Relaxed structures from a DFT study of InGaZnO4 (R3m) with Al on 25% of the Zn sites (3.1×10²¹ cm⁻³); crystal with Ga and Zn in separate layers, periodic array of neutral dopants, at the undoped r2SCAN lattice

They can include metastable forms, forms that only their symmetry keeps from distorting, and reference structures, such as a clean host or a free molecule. Many lattices were held, and may come from another functional.

A doped cell (AlGa4In4Zn3O16), relaxed in r2SCAN on the undoped crystal's lattice:
{"group": "R3m", "cell": {"a": 6.621, "c": 25.765}, "sites": [["Al", "3a", 0, 0, 0.0002], ["Ga", "3a", 0, 0, 0.5696], ["Ga", "9b", 0.0004, 0.5002, 0.5673], ["In", "3a", 0, 0, 0.7833], ["In", "9b", 0.1674, 0.3348, 0.1164], ["O", "3a", 0, 0, 0.0704], ["O", "3a", 0, 0, 0.4945], ["O", "3a", 0, 0, 0.646], ["O", "3a", 0, 0, 0.9029], ["O", "9b", 0.0017, 0.5009, 0.0759], ["O", "9b", 0.0061, 0.503, 0.9074], ["O", "9b", 0.0292, 0.5146, 0.6481], ["O", "9b", 0.1691, 0.3381, 0.8252], ["Zn", "9b", 0.167, 0.3341, 0.333]]}
